Relaxed structures: W2SSe3

Sheets with different numbers of (001) layers were taken from layered W2SSe3, stacked as in the bulk. Indices refer to the conventional cell of the ordered crystal (Pmn21). On the hexagonal axes of the simpler crystal in which S and Se aren't told apart, (001) is of the type {0001}. Each sheet stands free in vacuum, and its atoms and in-plane lattice relaxed.

W2SSe3 (Pmn21), relaxed in r2SCAN+D3(BJ) (VASP):
{"group": "Pmn2_1", "cell": {"a": 3.266, "b": 5.653, "c": 12.937}, "sites": [["S", "2a", 0, 0.4179, 0.6305], ["Se", "2a", 0, 0.082, 0.1182], ["Se", "2a", 0, 0.083, 0.3765], ["Se", "2a", 0, 0.419, 0.8793], ["W", "2a", 0, 0.0881, 0.7478], ["W", "2a", 0, 0.4189, 0.2477]]}

A sheet of W2SSe3 (Pmn21), 1 layer, relaxed in r2SCAN+D3(BJ) (VASP):
6
Lattice="5.6584 0 0 0 3.269 0 0 0 16.4169" pbc="T T F"
Se 3.292 0 6.519
Se 0.466 1.634 6.556
W 5.162 0 8.223
W 2.369 1.634 8.219
S 3.292 0 9.734
Se 0.467 1.634 9.904

A sheet of W2SSe3 (Pmn21), 1 layer, relaxed in PBE+D3(BJ) (VASP):
6
Lattice="5.6316 0 0 0 3.254 0 0 0 16.4169" pbc="T T F"
Se 3.276 0 6.5
Se 0.464 1.627 6.535
W 5.139 0 8.224
W 2.357 1.627 8.221
S 3.277 0 9.75
Se 0.465 1.627 9.925

A sheet of W2SSe3 (Pmn21), 2 layers, relaxed in r2SCAN+D3(BJ) (VASP):
12
Lattice="5.6557 0 0 0 3.2674 0 0 0 22.7464" pbc="T T F"
Se 3.288 0 6.437
Se 0.466 1.634 6.472
W 5.158 0 8.139
W 2.367 1.634 8.137
S 3.29 0 9.654
Se 0.464 1.634 9.817
Se 2.37 1.634 12.931
Se 5.188 0 12.969
W 3.288 0 14.634
W 0.498 1.634 14.634
S 2.365 1.634 16.147
Se 5.191 0 16.316

A sheet of W2SSe3 (Pmn21), 2 layers, relaxed in PBE+D3(BJ) (VASP):
12
Lattice="5.6268 0 0 0 3.2511 0 0 0 22.7464" pbc="T T F"
Se 3.272 0 6.491
Se 0.464 1.626 6.524
W 5.132 0 8.212
W 2.355 1.626 8.213
S 3.274 0 9.743
Se 0.462 1.626 9.91
Se 2.359 1.626 12.839
Se 5.16 0 12.876
W 3.272 0 14.563
W 0.495 1.626 14.561
S 2.353 1.626 16.091
Se 5.165 0 16.264

A sheet of W2SSe3 (Pmn21), 3 layers, relaxed in r2SCAN+D3(BJ) (VASP):
18
Lattice="5.6547 0 0 0 3.2668 0 0 0 29.0759" pbc="T T F"
Se 3.29 0 6.36
Se 0.468 1.633 6.395
W 5.159 0 8.062
W 2.369 1.633 8.06
S 3.292 0 9.577
Se 0.466 1.633 9.74
Se 2.371 1.633 12.849
Se 5.187 0 12.886
W 0.5 1.633 14.55
W 3.288 0 14.551
S 2.365 1.633 16.067
Se 5.192 0 16.228
Se 3.283 0 19.338
Se 0.466 1.633 19.376
W 5.155 0 21.041
W 2.365 1.633 21.04
S 3.288 0 22.554
Se 0.462 1.633 22.723

A sheet of W2SSe3 (Pmn21), 3 layers, relaxed in PBE+D3(BJ) (VASP):
18
Lattice="5.6253 0 0 0 3.2501 0 0 0 29.0759" pbc="T T F"
Se 3.272 0 6.483
Se 0.465 1.625 6.517
W 5.132 0 8.206
W 2.356 1.625 8.206
S 3.274 0 9.737
Se 0.463 1.625 9.903
Se 2.359 1.625 12.83
Se 5.157 0 12.867
W 0.496 1.625 14.55
W 3.269 0 14.554
S 2.351 1.625 16.084
Se 5.165 0 16.248
Se 3.267 0 19.175
Se 0.467 1.625 19.212
W 5.13 0 20.897
W 2.354 1.625 20.899
S 3.273 0 22.428
Se 0.462 1.625 22.6
